Crystal record: Ti2Mn3O8 (Cmce)

The starting structure is that of Mn3V2O8 (Cmce), with V replaced by Ti.

Method
VASP relaxed the atoms and the lattice in PBE+U, with PBE PAW potentials (O, Ti_pv, Mn_pv), a 520 eV cutoff, Gaussian smearing of 0.05 eV, U = 3.9 eV on Mn d and 4×4×3 k-points along the computed cell's own vectors. r2SCAN was run once at that geometry, with no U, from the same starting spins. The spins are collinear and spin–orbit coupling is left out, so no moment has an orbital part. An atom's moment is the part within a sphere round it, so the atoms' moments needn't add up to the cell's. In a test, such moments on V to Ni lay typically 0.2 to 0.4 μB from measured ordered moments. In a test, a search of spin orders like the one below ended with antiparallel spins for three in four known antiferromagnets, and with parallel ones for seven in eight ferromagnets.

Computing times, on virtual CPUs of a shared Intel Xeon server
Method | k-points | Work | Runs | Total CPU time
PBE+U (VASP) | 4×4×3 | 1 cell of 26 atoms, relaxed | 7 | 4.6 h
r2SCAN (VASP) | 4×4×3 | 1 cell of 26 atoms, fixed geometry | 1 | 1.7 h
A total includes any relaxation, mostly from another method's geometry, and further runs for band edges, spin states, other properties or references, whose cells and meshes can differ.

A machine-learned potential finds that the relaxed structure, once disturbed, distorts and gains about 14 meV per atom or more. The PBE+U formation energy is against the pure elements, each relaxed by the same method but with no U on Mn. It includes the fitted corrections of Wang et al. (2021) that the Materials Project uses: −0.687 eV for each O and −1.668 eV for each Mn. In a test on known compounds, such values lay typically 0.05 eV per atom from measured enthalpies, and over 0.18 in one case of ten. It doesn't show whether the crystal is stable against other compounds.

Structure
The crystal is orthorhombic, Cmce (No. 64), with a = 6.327 Å, b = 11.775 Å, c = 8.391 Å. These and the sites are of the conventional cell, and the computed one has 26 atoms.

Element | Site | Position | Spin moment in PBE+U (μB) | Spin moment in r2SCAN (μB)
O | 16g | 0.2663, 0.1210, 0.0218 | −0.05 | −0.03
O | 8f | 0, 0.4977, 0.2466 | −0.01 | 0.00
O | 8f | 0, 0.2418, 0.2288 | 0.01 | 0.05
Ti | 8f | 0, 0.3716, 0.1068 | 0.02 | 0.03
Mn | 8e | 1/4, 0.1301, 1/4 | 3.86 | 3.73
Mn | 4a | 0, 0, 0 | −4.58 | −4.45

Results
Property | Method and value
Net spin moment of the 26-atom cell | PBE+U gives 6.00 μB, r2SCAN gives 6.18 μB
Formation energy | PBE+U gives −2.638 eV/atom
Volume | PBE+U gives 12.02 Å³ per atom

In PBE+U the state given has antiparallel spins that don't cancel, and a gap at the computed k-points. Its spins started with sizes of 5 μB on Mn. The crystal was first relaxed from a start with parallel spins, and two other patterns of signs were then tried at that geometry. The lower lay 15 meV per atom of Mn below the first state, so it was relaxed in its turn and is the one given. The first had parallel spins, with a net moment of 26.00 μB for this cell. An order that wasn't tried may lie lower. The relaxation kept the symmetry of the atoms and their starting spins. Any distortions of under 0.02 Å were then averaged out.